Relaxed structures: WMoS2Te2

In WMoS2Te2, one Mo atom in 4 was replaced by Al, Nb or Ta. All runs used one cell of 24 atoms, in which the atoms and the lattice relaxed.

WMoS2Te2 (P-6m2), relaxed in PBE+D3(BJ) (GPAW):
{"group": "P-6m2", "cell": {"a": 3.312, "c": 12.833}, "sites": [["Mo", "1a", 0, 0, 0], ["S", "2i", "2/3", "1/3", 0.1181], ["Te", "2g", 0, 0, 0.3518], ["W", "1f", "2/3", "1/3", 0.5]]}

Al substituting for Mo in WMoS2Te2 (P-6m2), 1 in 4, relaxed in PBE+D3(BJ) (GPAW):
{"group": "P-6m2", "cell": {"a": 6.664, "c": 12.696}, "sites": [["Al", "1a", 0, 0, 0], ["Mo", "3j", 0.0009, 0.5005, 0], ["S", "2i", "2/3", "1/3", 0.1176], ["S", "6n", 0.1675, 0.335, 0.1173], ["Te", "2g", 0, 0, 0.3494], ["Te", "6n", 0, 0.5, 0.3491], ["W", "1f", "2/3", "1/3", 0.5], ["W", "3k", 0.1667, 0.3334, 0.5]]}

Nb substituting for Mo in WMoS2Te2 (P-6m2), 1 in 4, relaxed in PBE+D3(BJ) (GPAW):
{"group": "P-6m2", "cell": {"a": 6.634, "c": 12.807}, "sites": [["Mo", "3j", 0.001, 0.5005, 0], ["Nb", "1a", 0, 0, 0], ["S", "2i", "2/3", "1/3", 0.1169], ["S", "6n", 0.1691, 0.3382, 0.119], ["Te", "2g", 0, 0, 0.3508], ["Te", "6n", 0.5, 0.0001, 0.3507], ["W", "1f", "2/3", "1/3", 0.5], ["W", "3k", 0.1668, 0.3335, 0.5]]}

Ta substituting for Mo in WMoS2Te2 (P-6m2), 1 in 4, relaxed in PBE+D3(BJ) (GPAW):
{"group": "P-6m2", "cell": {"a": 6.636, "c": 12.822}, "sites": [["Mo", "3j", 0.0001, 0.5, 0], ["S", "2i", "2/3", "1/3", 0.117], ["S", "6n", 0.1688, 0.3375, 0.1189], ["Ta", "1a", 0, 0, 0], ["Te", "2g", 0, 0, 0.3511], ["Te", "6n", 0.5001, 0.0001, 0.3509], ["W", "1f", "2/3", "1/3", 0.5], ["W", "3k", 0.1669, 0.3337, 0.5]]}
